Crystal record: RuReO4 (Cmmm)

RuReO4 was modelled from RuMnO4 (Cmmm; itself made from RuO2 by substitution) by replacing Mn by Re.

Structure relaxed by PBE in the program VASP. Relaxed separately: the machine-learned potential CHGNet 0.3.0 and AM05 (Quantum ESPRESSO).

Computing times, on virtual CPUs of a shared server
Method | k-points | One run
PBE (VASP) | 9×9×13 | not given
AM05 (Quantum ESPRESSO) | 9×9×13 | 98 s on 4 CPUs
r2SCAN (GPAW) | 9×9×13 | not given
CHGNet 0.3.0 | n/a | under 1 s on 1 CPU
One run is the wall time to compute the 6-atom cell from scratch, at fixed geometry with those k-points, plus any analysis of its bands, orbitals and charges, which differs between methods.

A machine-learned potential finds that this structure, once disturbed, distorts and gains at least 38 meV per atom. The density of states is a broadened average over interpolated bands, and can be 20% or more from the value at the Fermi level itself.

Orthorhombic, Cmmm (No. 65), with a = 6.766 Å, b = 6.885 Å, c = 2.815 Å
O 4j (0, 0.209, 1/2), 4g (0.283, 0, 0)
Re 2a (0, 0, 0)
Ru 2c (0, 1/2, 1/2)

Property | Method and value
Formation energy (eV/atom) | PBE gives −1.218, AM05 gives −1.205
Volume per atom (Å³) | PBE gives 10.93, CHGNet 0.3.0 gives 10.83, AM05 gives 10.55
Density of states at E_F (states/eV per atom) | PBE gives 0.54, AM05 gives 0.50

It has no band gap in PBE, and the states at the Fermi level are mainly Ru d, Re d and O p.

At 0 K, CHGNet 0.3.0 finds it unstable, with imaginary vibration at the zone centre (down to 54i cm⁻¹).